Relaxed structures: InGa2Al2N5

A uniaxial stress strained InGa2Al2N5 along [1-100]. Positive strain is tensile. Indices refer to the conventional cell of the ordered crystal (R3m). The atoms and the rest of the lattice relaxed, so that the only stress is the imposed one.

InGa2Al2N5 (R3m), -1.5% uniaxial strain along [1-100], relaxed in PBEsol (VASP):
{"group": "Cm", "cell": {"a": 5.473, "b": 3.227, "c": 13.354, "beta": 97.23}, "sites": [["Al", "2a", 0.0968, 0.5, 0.7891], ["Al", "2a", 0.3019, 0.5, 0.4048], ["Ga", "2a", 0.1997, 0, 0.5974], ["Ga", "2a", 0.4045, 0, 0.2129], ["In", "2a", 0.0021, 0, 0.0006], ["N", "2a", 0.0535, 0, 0.1636], ["N", "2a", 0.143, 0.5, 0.9296], ["N", "2a", 0.2475, 0, 0.7446], ["N", "2a", 0.3483, 0.5, 0.5469], ["N", "2a", 0.4526, 0, 0.3603]]}

InGa2Al2N5 (R3m), +1.5% uniaxial strain along [1-100], relaxed in PBEsol (VASP):
{"group": "Cm", "cell": {"a": 5.64, "b": 3.191, "c": 13.343, "beta": 98.63}, "sites": [["Al", "2a", 0.0959, 0.5, 0.789], ["Al", "2a", 0.3013, 0.5, 0.4045], ["Ga", "2a", 0.1986, 0, 0.5971], ["Ga", "2a", 0.4039, 0, 0.2123], ["In", "2a", 0.4981, 0.5, 0.9999], ["N", "2a", 0.0556, 0, 0.1639], ["N", "2a", 0.1435, 0.5, 0.9302], ["N", "2a", 0.249, 0, 0.7451], ["N", "2a", 0.3497, 0.5, 0.5473], ["N", "2a", 0.4543, 0, 0.3606]]}

InGa2Al2N5 (R3m), +3% uniaxial strain along [1-100], relaxed in PBEsol (VASP):
{"group": "Cm", "cell": {"a": 5.724, "b": 3.176, "c": 13.331, "beta": 99.22}, "sites": [["Al", "2a", 0.1989, 0, 0.5957], ["Al", "2a", 0.4044, 0, 0.2111], ["Ga", "2a", 0.0962, 0.5, 0.7879], ["Ga", "2a", 0.3019, 0.5, 0.403], ["In", "2a", 0.0036, 0, 0.0005], ["N", "2a", 0.0451, 0.5, 0.6392], ["N", "2a", 0.1498, 0, 0.4524], ["N", "2a", 0.2505, 0.5, 0.2546], ["N", "2a", 0.356, 0, 0.0694], ["N", "2a", 0.4435, 0.5, 0.836]]}

InGa2Al2N5 (R3m), +3% uniaxial strain along [1-100], other dimensions held, relaxed in PBEsol (VASP):
{"group": "Cm", "cell": {"a": 5.723, "b": 3.208, "c": 13.359, "beta": 98.21}, "sites": [["Al", "2a", 0.198, 0, 0.5956], ["Al", "2a", 0.4052, 0, 0.2109], ["Ga", "2a", 0.0947, 0.5, 0.788], ["Ga", "2a", 0.302, 0.5, 0.4029], ["In", "2a", 0.0056, 0, 0.0007], ["N", "2a", 0.0442, 0.5, 0.6393], ["N", "2a", 0.1498, 0, 0.4525], ["N", "2a", 0.2514, 0.5, 0.2546], ["N", "2a", 0.3572, 0, 0.0693], ["N", "2a", 0.4419, 0.5, 0.8362]]}
